Relaxed structures: ReSTe

The amount of As in ReSTe was varied, by putting it in place of one S atom in cells of 24 and 12 atoms. In each cell the atoms and the lattice relaxed.

As substituting for S in ReSTe (F-43m), 12.5% As, relaxed in PBEsol (Quantum ESPRESSO):
24
Lattice="-5.0192 5.0202 0.0055 5.0182 5.0192 0 0.0054 -0.0055 -10.0392" pbc="T T T"
Re 0.97 0.994 -9.078
Re 4.025 4.049 -9.078
Te 1.263 3.755 -8.763
Te -1.278 6.298 -8.77
S -1.302 1.302 -8.726
As -3.61 3.611 -8.63
S -1.293 3.704 -6.321
Te -3.74 6.289 -6.305
S 1.315 6.312 -6.321
Te -1.269 8.759 -6.305
Re 0.981 4.038 -5.985
Re -0.971 5.991 -5.995
Re -0.974 4.041 -4.044
Re 0.978 5.994 -4.044
Te -3.742 3.742 -3.766
Te -1.273 1.274 -3.75
S 1.306 3.713 -3.702
S -1.302 6.322 -3.713
S 1.298 1.314 -1.314
S 3.704 3.721 -1.314
Te -1.292 3.751 -1.261
Te 1.267 6.312 -1.261
Re -0.986 0.986 -0.975
Re -4.055 4.056 -0.992

As substituting for S in ReSTe (F-43m), 25% As, relaxed in PBEsol (Quantum ESPRESSO):
{"group": "R3m", "cell": {"a": 7.103, "c": 17.411}, "sites": [["As", "3a", 0, 0, 0.8599], ["Re", "3a", 0, 0, 0.0976], ["Re", "9b", 0.0735, 0.5367, 0.6358], ["S", "9b", 0.0138, 0.5069, 0.3768], ["Te", "3a", 0, 0, 0.3745], ["Te", "9b", 0.008, 0.504, 0.8768]]}
